Relaxed structures: CdGePAs

Films of CdGePAs with (010) faces were cut to different thicknesses. Each has the bulk's composition, and bare surfaces. Indices refer to the conventional cell of the ordered crystal (Cc). On the tetragonal axes of the simpler crystal in which P and As aren't told apart, (010) is of the type {110}. The in-plane lattice was held at the bulk's, and all atoms relaxed.

The (010) surface of CdGePAs (Cc), 4.1 Å film, relaxed in HSE06:
8
Lattice="6.9561 0.0269 0 -1.9438 6.5961 0 0 0 15.2342" pbc="T T F"
As 3.895 2.529 5.978
P -0.71 5.585 6.766
Ge 5.742 3.364 7.158
Cd 3.47 0.321 7.318
Cd 2.498 3.619 7.917
Ge 6.714 0.066 8.076
P 0.261 2.287 8.468
As 2.923 5.827 9.256

The (010) surface of CdGePAs (Cc), 4.1 Å film, relaxed in PBEsol:
8
Lattice="6.9349 0 0 -1.9633 6.5703 0 0 0 15.2342" pbc="T T F"
As 3.861 2.479 5.984
P -0.712 5.572 6.757
Ge 5.709 3.331 7.17
Cd 3.455 0.308 7.352
Cd 2.473 3.593 7.882
Ge 6.69 0.046 8.064
P 0.27 2.287 8.477
As 2.88 5.764 9.25

The (010) surface of CdGePAs (Cc), 4.1 Å film, relaxed in r2SCAN:
8
Lattice="6.9494 0.029 0 -1.94 6.5914 0 0 0 15.2342" pbc="T T F"
As 3.886 2.532 5.978
P -0.702 5.574 6.775
Ge 5.74 3.355 7.151
Cd 3.464 0.333 7.324
Cd 2.494 3.629 7.91
Ge 6.71 0.06 8.083
P 0.268 2.278 8.459
As 2.916 5.828 9.257

The (010) surface of CdGePAs (Cc), 8.2 Å film, relaxed in HSE06:
16
Lattice="6.9561 0.0269 0 -1.9438 6.5961 0 0 0 19.3554" pbc="T T F"
As 3.797 2.707 6.066
P -0.966 5.678 6.583
Cd 3.278 0.263 6.875
Ge 5.746 3.44 7.106
Ge 0.131 0.004 8.549
P 0.272 2.363 8.531
Cd 2.749 3.24 8.525
As 2.831 5.873 8.788
As -0.647 5.859 10.567
Ge 3.609 0.017 10.806
P 3.75 2.376 10.825
Cd -0.729 3.227 10.83
Ge 2.268 3.427 12.25
Cd 6.756 0.277 12.481
P 2.512 5.692 12.772
As 0.319 2.694 13.29

The (010) surface of CdGePAs (Cc), 8.2 Å film, relaxed in PBEsol:
16
Lattice="6.9349 0 0 -1.9633 6.5703 0 0 0 19.3554" pbc="T T F"
As 3.757 2.692 6.101
P -0.972 5.66 6.584
Cd 3.24 0.282 6.939
Ge 5.726 3.407 7.139
Cd 2.737 3.192 8.543
P 0.281 2.352 8.563
Ge -1.829 6.561 8.557
As 2.789 5.805 8.774
As -0.679 5.805 10.581
P 3.748 2.352 10.793
Cd -0.731 3.192 10.813
Ge 1.638 6.561 10.798
Ge 2.259 3.407 12.216
Cd 6.708 0.282 12.417
P 2.495 5.66 12.772
As 0.29 2.692 13.254

The (010) surface of CdGePAs (Cc), 8.2 Å film, relaxed in r2SCAN:
16
Lattice="6.9494 0.029 0 -1.94 6.5914 0 0 0 19.3554" pbc="T T F"
As 3.786 2.709 6.073
P -0.959 5.675 6.578
Cd 3.267 0.273 6.893
Ge 5.744 3.441 7.093
Ge 0.134 0.001 8.547
P 0.272 2.363 8.526
Cd 2.749 3.233 8.53
As 2.833 5.864 8.788
As -0.642 5.849 10.567
Ge 3.609 0.016 10.808
P 3.747 2.377 10.829
Cd -0.726 3.219 10.826
Ge 2.27 3.427 12.263
Cd 6.742 0.287 12.462
P 2.515 5.69 12.777
As 0.311 2.695 13.283

The (010) surface of CdGePAs (Cc), 12.4 Å film, relaxed in HSE06:
24
Lattice="6.9561 0.0269 0 -1.9438 6.5961 0 0 0 23.4766" pbc="T T F"
As 3.723 2.721 6.036
P -0.99 5.713 6.615
Cd 3.272 0.28 6.897
Ge 5.677 3.464 7.053
P 0.226 2.395 8.444
Cd 2.69 3.243 8.504
Ge 0.113 0.046 8.58
As 2.832 5.876 8.814
Cd -0.888 3.272 10.631
As -0.65 5.902 10.602
Ge 3.618 0.041 10.812
P 3.654 2.386 10.766
Ge 2.646 3.339 12.665
P 2.682 5.684 12.71
Cd -1.859 6.57 12.846
As 0.322 2.604 12.875
As 3.804 2.578 14.663
Ge -0.858 3.344 14.897
P -0.746 5.693 15.033
Cd 1.718 6.541 14.973
Ge 6.649 0.166 16.423
Cd 2.3 3.578 16.58
P -0.018 2.415 16.862
As 2.751 6.019 17.441

The (010) surface of CdGePAs (Cc), 12.4 Å film, relaxed in PBEsol:
24
Lattice="6.9349 0 0 -1.9633 6.5703 0 0 0 23.4766" pbc="T T F"
As 3.683 2.699 6.076
P -0.997 5.705 6.645
Cd 3.242 0.298 6.987
Ge 5.649 3.436 7.101
P 0.231 2.396 8.484
Cd 2.68 3.192 8.52
Ge 0.114 0.047 8.613
As 2.794 5.805 8.827
Cd -0.904 3.259 10.619
As -0.682 5.862 10.64
P 3.648 2.359 10.746
Ge 3.612 0.014 10.83
Ge 2.631 3.299 12.647
P 2.667 5.644 12.73
As 0.299 2.577 12.836
Cd -1.886 6.544 12.858
As 3.775 2.52 14.649
Ge -0.868 3.332 14.863
P -0.75 5.681 14.993
Cd 1.699 6.477 14.957
Ge 6.63 0.151 16.375
Cd 2.261 3.584 16.49
P -0.015 2.419 16.831
As 2.701 5.985 17.401

The (010) surface of CdGePAs (Cc), 12.4 Å film, relaxed in r2SCAN:
24
Lattice="6.9494 0.029 0 -1.94 6.5914 0 0 0 23.4766" pbc="T T F"
As 3.711 2.724 6.039
P -0.985 5.711 6.617
Cd 3.262 0.292 6.918
Ge 5.672 3.466 7.042
P 0.224 2.397 8.438
Cd 2.688 3.233 8.503
Ge 0.114 0.047 8.583
As 2.833 5.865 8.817
Cd -0.884 3.27 10.626
As -0.645 5.896 10.608
Ge 3.619 0.039 10.815
P 3.657 2.384 10.761
Ge 2.649 3.335 12.661
P 2.687 5.68 12.716
As 0.325 2.6 12.868
Cd -1.854 6.566 12.851
As 3.803 2.569 14.66
Ge -0.856 3.343 14.894
P -0.746 5.693 15.038
Cd 1.718 6.528 14.973
Ge 6.642 0.171 16.434
Cd 2.292 3.588 16.559
P -0.015 2.416 16.86
As 2.742 6.02 17.437

The (010) surface of CdGePAs (Cc), 16.5 Å film, relaxed in HSE06:
32
Lattice="6.9561 0.0269 0 -1.9438 6.5961 0 0 0 27.5978" pbc="T T F"
As 3.703 2.752 6.035
P -1.015 5.726 6.581
Cd 3.238 0.302 6.853
Ge 5.666 3.48 7.044
P 0.211 2.407 8.443
Ge 0.089 0.057 8.548
Cd 2.681 3.254 8.521
As 2.804 5.893 8.757
Cd -0.885 3.281 10.648
As -0.683 5.917 10.57
Ge 3.584 0.049 10.75
P 3.651 2.396 10.787
P 2.654 5.695 12.632
Ge 2.647 3.357 12.692
Cd -1.907 6.553 12.821
As 0.337 2.588 12.897
As 3.815 2.601 14.701
Cd 1.571 6.566 14.777
Ge -0.831 3.343 14.906
P -0.824 5.682 14.966
Ge 0.105 0.035 16.848
P 0.173 2.383 16.811
Cd 2.593 3.295 16.95
As 2.795 5.93 17.028
As -0.674 5.879 18.841
Ge 3.567 0.07 19.05
Cd -0.797 3.24 19.076
P 3.689 2.421 19.155
Ge 2.187 3.467 20.554
Cd 6.716 0.315 20.745
P 2.463 5.74 21.017
As 0.225 2.739 21.563

The (010) surface of CdGePAs (Cc), 16.5 Å film, relaxed in PBEsol:
32
Lattice="6.9349 0 0 -1.9633 6.5703 0 0 0 27.5978" pbc="T T F"
As 3.663 2.741 6.1
P -1.02 5.719 6.621
Cd 3.205 0.327 6.954
Ge 5.642 3.456 7.111
P 0.217 2.409 8.506
Ge 0.089 0.057 8.59
Cd 2.672 3.205 8.566
As 2.763 5.825 8.776
As -0.715 5.876 10.614
Cd -0.898 3.267 10.662
Ge 3.577 0.024 10.774
P 3.647 2.372 10.794
Ge 2.629 3.322 12.699
P 2.633 5.66 12.658
Cd -1.932 6.518 12.835
As 0.315 2.554 12.884
As 3.782 2.554 14.714
Cd 1.536 6.518 14.763
Ge -0.838 3.322 14.899
P -0.834 5.66 14.939
Ge 0.109 0.024 16.824
P 0.18 2.372 16.804
Cd 2.569 3.267 16.936
As 2.752 5.877 16.984
As -0.704 5.825 18.822
Ge 3.556 0.057 19.007
Cd -0.795 3.205 19.032
P 3.685 2.409 19.092
Ge 2.174 3.456 20.487
Cd 6.672 0.327 20.644
P 2.447 5.719 20.977
As 0.195 2.741 21.498

The (010) surface of CdGePAs (Cc), 16.5 Å film, relaxed in r2SCAN:
32
Lattice="6.9494 0.029 0 -1.94 6.5914 0 0 0 27.5978" pbc="T T F"
As 3.69 2.758 6.042
P -1.01 5.725 6.581
Cd 3.226 0.315 6.874
Ge 5.661 3.483 7.034
P 0.209 2.409 8.44
Ge 0.088 0.057 8.549
Cd 2.679 3.244 8.526
As 2.803 5.883 8.758
Cd -0.881 3.28 10.646
As -0.681 5.912 10.574
Ge 3.583 0.047 10.752
P 3.654 2.395 10.786
P 2.656 5.692 12.636
Ge 2.649 3.354 12.693
Cd -1.902 6.545 12.822
As 0.339 2.582 12.894
As 3.814 2.596 14.704
Cd 1.573 6.56 14.776
Ge -0.826 3.339 14.905
P -0.819 5.677 14.962
Ge 0.108 0.032 16.846
P 0.179 2.38 16.812
Cd 2.594 3.295 16.952
As 2.794 5.926 17.024
As -0.672 5.868 18.839
Ge 3.563 0.072 19.049
Cd -0.796 3.23 19.072
P 3.684 2.424 19.158
Ge 2.186 3.469 20.564
Cd 6.701 0.33 20.724
P 2.465 5.74 21.016
As 0.216 2.743 21.556
